Relaxed structures: B3Si

In B3Si, one B atom in 48 (site 2 of 4) was replaced by Li or Fe. All runs used one cell of 64 atoms, in which the atoms and the lattice relaxed.

B3Si (Imma), relaxed in HSEsol:
{"group": "Imma", "cell": {"a": 8.303, "b": 12.491, "c": 6.179}, "sites": [["B", "8h", 0, 0.0692, 0.2719], ["B", "8h", 0, 0.0741, 0.7234], ["B", "16j", 0.1108, 0.1126, 0.4975], ["B", "16j", 0.1753, 0.0015, 0.6545], ["Si", "8h", 0, 0.1544, 0.9975], ["Si", "8i", 0.2306, 0.25, 0.436]]}

Li substituting for B (site 2 of 4) in B3Si (Imma), 1 in 48, relaxed in r2SCAN:
64
Lattice="-4.1678 6.36 3.1235 4.1678 6.36 3.1235 -4.1678 6.3167 -9.2829" pbc="T T T"
Li -4.168 7.459 -8.28
B -2.755 6.286 -7.096
B -5.059 7.746 -6.161
B -3.276 7.746 -6.161
B -5.094 11.245 -6.093
B -3.241 11.245 -6.093
Si -6.075 9.472 -5.764
Si -2.261 9.472 -5.764
B -2.716 6.311 -5.22
B -5.66 12.702 -5.172
B -2.676 12.702 -5.172
B -4.168 7.199 -4.744
B -4.168 11.808 -4.682
B -4.168 13.608 -4.729
B 0 11.679 -4.431
B -1.461 6.321 -4.027
B -1.413 12.646 -3.972
Si -1.934 9.501 -3.438
B -0.927 7.769 -3.084
B -0.916 4.938 -3.024
Si -4.168 8.294 -3.049
Si -4.168 10.703 -2.998
B -0.929 11.221 -3.025
B 0.929 11.221 -3.025
Si -4.168 14.63 -3.045
Si -4.168 17.009 -3
Si -1.852 3.161 -2.67
B -1.46 6.377 -2.101
B -1.452 12.671 -2.096
B 0 7.309 -1.667
B 0 5.521 -1.613
B 0 11.743 -1.64
B -4.168 7.272 -1.353
B -4.168 13.566 -1.353
B -4.168 11.754 -1.312
Si 0 2.564 -1.083
B -2.705 6.346 -0.935
B -2.707 12.681 -0.904
Si -2.234 15.861 -0.314
Si 0 8.344 0.044
Si 0 10.74 0.04
B -3.241 14.129 0.039
Si 0 4.496 0.129
B -3.244 7.71 0.058
B -3.251 11.298 0.099
Si -2.316 9.521 0.453
B -2.695 6.276 1
B 2.695 6.276 1
B -2.708 12.737 1.022
B -4.168 7.074 1.45
B 0 7.247 1.745
B 0 11.825 1.728
B 0 5.45 1.814
B -1.462 6.336 2.205
B 1.462 6.336 2.205
B -1.463 12.706 2.189
Si -1.918 9.531 2.824
Si 1.918 9.531 2.824
B -0.931 7.781 3.15
B 0.931 7.781 3.15
B -0.925 11.265 3.117
B 0.925 11.265 3.117
B -0.924 14.07 3.181
B 0 11.69 4.558

Li substituting for B (site 2 of 4) in B3Si (Imma), 1 in 48, relaxed in HSEsol:
64
Lattice="-4.1341 6.3373 3.1111 4.1341 6.3373 3.1111 -4.1341 6.2904 -9.2382" pbc="T T T"
Li -4.134 7.423 -8.27
B -2.744 6.25 -7.061
B -5.013 7.721 -6.122
B -3.255 7.721 -6.122
B -5.054 11.207 -6.06
B -3.214 11.207 -6.06
Si -6.018 9.438 -5.733
Si -2.251 9.438 -5.733
B -2.694 6.292 -5.2
B -5.622 12.661 -5.152
B -2.646 12.661 -5.152
B -4.134 7.168 -4.714
B -4.134 11.769 -4.653
B -4.134 13.556 -4.703
B 0 11.611 -4.403
B -1.452 6.298 -4.004
B -1.39 12.587 -3.95
Si -1.914 9.462 -3.42
B -0.92 7.737 -3.066
B -0.91 4.921 -3.01
Si -4.134 8.257 -3.026
Si -4.134 10.665 -2.978
B -0.92 11.171 -2.999
B 0.92 11.171 -2.999
Si -4.134 14.573 -3.024
Si -4.134 16.941 -2.987
Si -1.817 3.147 -2.658
B -1.452 6.35 -2.096
B -1.44 12.629 -2.089
B 0 7.274 -1.657
B 0 5.497 -1.606
B 0 11.703 -1.623
B -4.134 7.236 -1.34
B -4.134 11.715 -1.3
B -4.134 13.516 -1.339
Si 0 2.57 -1.099
B -2.68 6.318 -0.922
B -2.683 12.636 -0.893
Si -2.22 15.799 -0.309
Si 0 8.314 0.044
Si 0 10.69 0.048
B -3.214 14.074 0.045
Si 0 4.482 0.136
B -3.215 7.675 0.059
B -3.224 11.258 0.101
Si -2.317 9.484 0.453
B -2.669 6.252 0.991
B 2.669 6.252 0.991
B -2.682 12.687 1.015
B -4.134 7.05 1.448
B 0 7.223 1.741
B 0 11.779 1.726
B 0 5.438 1.81
B -1.453 6.318 2.202
B 1.453 6.318 2.202
B -1.454 12.655 2.189
Si -1.896 9.501 2.811
Si 1.896 9.501 2.811
B -0.924 7.758 3.137
B 0.924 7.758 3.137
B -0.915 11.223 3.107
B 0.915 11.223 3.107
B -0.919 14.012 3.171
B 0 11.654 4.538

Fe substituting for B (site 2 of 4) in B3Si (Imma), 1 in 48, spin-polarized, relaxed in r2SCAN:
64
Lattice="-4.1584 6.3288 3.0709 4.1584 6.3288 3.0709 -4.1584 6.4096 -9.3748" pbc="T T T"
Fe -4.158 7.214 -8.046
B -3.248 7.763 -6.311
B -5.083 11.3 -6.302
B -3.233 11.3 -6.302
Si -6.068 9.522 -5.918
Si -2.248 9.522 -5.918
B -5.65 12.742 -5.359
B -2.667 12.742 -5.359
B -2.702 6.329 -5.293
B -4.158 7.231 -4.86
B -4.158 11.841 -4.875
B -4.158 13.648 -4.9
B 0 11.595 -4.52
B -1.46 6.344 -4.112
B -6.872 12.582 -4.075
B -1.444 12.582 -4.075
Si -1.961 9.502 -3.581
B -0.929 7.795 -3.195
Si -4.158 8.303 -3.151
Si -4.158 10.73 -3.165
B -0.91 14.092 -3.24
Si -4.158 14.64 -3.209
Si -4.158 17.041 -3.24
B -0.926 4.961 -3.113
B -0.945 11.182 -3.118
B 0.945 11.182 -3.118
Si -1.936 3.218 -2.715
B -1.464 6.421 -2.195
B -1.456 12.657 -2.223
B 0 7.353 -1.781
B 0 11.747 -1.76
B 0 5.575 -1.741
B -4.158 11.748 -1.459
B -4.158 13.559 -1.51
B -4.158 7.322 -1.425
B -2.7 6.408 -0.997
B -2.699 12.672 -1.041
Si -2.197 15.83 -0.51
Si 0 2.34 -0.152
Si 0 4.599 -0.063
Si 0 8.339 -0.053
Si 0 10.761 -0.058
B -3.23 14.124 -0.124
B -3.235 4.972 -0.037
B -5.09 7.802 -0.017
B -3.227 7.802 -0.017
B -3.232 11.29 -0.042
Si -2.222 9.547 0.356
B -2.704 6.365 0.942
B 2.704 6.365 0.942
B -2.695 12.75 0.876
B -4.158 7.271 1.388
B 0 11.846 1.631
B 0 5.44 1.692
B 0 7.239 1.669
B -1.462 6.336 2.123
B 1.462 6.336 2.123
B -1.459 12.737 2.073
Si -1.873 9.543 2.672
Si 1.873 9.543 2.672
B -0.923 11.301 3.034
B -0.923 7.772 3.08
B 0.923 7.772 3.08
B 0 11.771 4.463

Fe substituting for B (site 2 of 4) in B3Si (Imma), 1 in 48, spin-polarized, relaxed in HSE06:
64
Lattice="-4.1474 6.3124 3.0592 4.1474 6.3124 3.0592 -4.1474 6.4034 -9.3606" pbc="T T T"
Fe -4.147 7.21 -8.069
B -3.241 7.741 -6.304
B -5.069 11.28 -6.302
B -3.226 11.28 -6.302
Si -6.031 9.5 -5.913
Si -2.263 9.5 -5.913
B -5.635 12.71 -5.356
B -2.66 12.71 -5.356
B -2.695 6.318 -5.291
B -4.147 7.215 -4.86
B -4.147 11.815 -4.881
B -4.147 13.614 -4.901
B 0 11.569 -4.512
B -1.457 6.333 -4.108
B -6.855 12.551 -4.083
B -1.44 12.551 -4.083
Si -1.942 9.482 -3.59
B -0.926 7.779 -3.195
Si -4.147 10.709 -3.172
B -0.906 14.053 -3.245
Si -4.147 14.605 -3.213
Si -4.147 16.999 -3.248
B -0.923 4.953 -3.112
Si -4.147 8.287 -3.149
B -0.94 11.161 -3.12
B 0.94 11.161 -3.12
Si -1.918 3.215 -2.702
B -1.462 6.409 -2.2
B -1.453 12.631 -2.232
B 0 5.571 -1.75
B 0 7.339 -1.785
B 0 11.725 -1.764
B -4.147 11.723 -1.466
B -4.147 13.527 -1.516
B -4.147 7.306 -1.422
B -2.691 6.396 -0.996
B -2.69 12.645 -1.049
Si -2.206 15.794 -0.531
Si 0 2.367 -0.166
Si 0 4.609 -0.072
Si 0 8.323 -0.057
Si 0 10.736 -0.064
B -3.224 11.266 -0.053
B -3.221 14.091 -0.136
B -3.228 4.966 -0.038
B -5.076 7.786 -0.019
B -3.219 7.786 -0.019
Si -2.23 9.528 0.357
B -2.695 6.354 0.934
B 2.695 6.354 0.934
B -2.685 12.722 0.86
B -4.147 7.259 1.384
B 0 11.82 1.623
B 0 5.433 1.685
B 0 7.223 1.665
B -1.459 6.322 2.118
B 1.459 6.322 2.118
B -1.456 12.708 2.064
Si -1.851 9.52 2.664
Si 1.851 9.52 2.664
B -0.92 11.278 3.021
B -0.921 7.749 3.073
B 0.921 7.749 3.073
B 0 11.748 4.447
